Crystal record: Ta2NbRh (P4/mmm)

This crystal was built from Ta2NbIr (P4/mmm) by replacing Ir by Rh.

Method
r2SCAN: meta-GGA DFT (our DFT code), gave the structure
HSE06: hybrid DFT (our DFT code), relaxed for itself
PBEsol: plane-wave DFT (our DFT code), relaxed for itself
LDA (VWN)+SOC: all-electron DFT (FLEUR), at the r2SCAN geometry

Computing times, on virtual CPUs of a shared AMD EPYC server
Method | k-points | One run
r2SCAN (our DFT code) | 9×9×12 | 34 s on 1 CPU
r2SCAN (GPAW) | 9×9×12 | not given
PBEsol (our DFT code) | 9×9×12 | 19 s on 1 CPU
LDA (VWN)+SOC (FLEUR) | 9×9×12 | not given
r2SCAN-L (VASP) | 9×9×12 | not given
r2SCAN+SOC (our DFT code) | 9×9×12 | 44 s on 1 CPU
HSE06 (our DFT code) | 7×7×10 | 22 s on 4 CPUs
One run is the wall time to compute the 4-atom cell from scratch, at fixed geometry with those k-points, plus any analysis of its bands, orbitals and charges, which differs between methods.

The Fermi velocity is from interpolated bands, which at times puts it 10 to 20% too low. HSE06 tends to make a metal's bands too wide and its moments too large, so a GGA is often nearer to measurement. The density of states is a broadened average over interpolated bands, and can be 20% or more from the value at the Fermi level itself.

Structure
{"space_group": "P4/mmm (No. 123)", "abc_angstrom": [4.516, 4.516, 3.283], "angles": [90, 90, 90], "sites": [["Nb", "1a", 0, 0, 0], ["Ta", "2e", 0, 0.5, 0.5], ["Rh", "1c", 0.5, 0.5, 0]]}

Stability
At 0 K, PBEsol finds no imaginary vibration at the zone centre, though the machine-learned potential PET-OMat-S finds it unstable, with imaginary vibration in a supercell of 64 atoms (down to 56i cm⁻¹).

Properties
Property | r2SCAN | HSE06 | PBEsol | LDA (VWN)+SOC
Formation energy (eV/atom) | −0.292 | −0.368 | −0.275 | n/a
Volume per atom (Å³) | 16.74 | 16.62 | 16.43 | n/a
Bulk modulus (GPa) | n/a | n/a | 229 | n/a
Density of states at E_F (states/eV per atom) | 0.69 | 0.52 | 0.74 | 0.79
Shear modulus (GPa) | n/a | n/a | 82 | n/a
Debye temperature from elasticity (K) | n/a | n/a | 317 | n/a
Highest phonon at Γ (cm⁻¹) | n/a | 249 | 244 | n/a
Mean Fermi velocity (10⁵ m/s) | 4.2 | 4.8 | 4.1 | 3.8

It has no band gap in r2SCAN, and the states at the Fermi level are mainly Ta d, Nb d and Rh d. It has none in HSE06 either.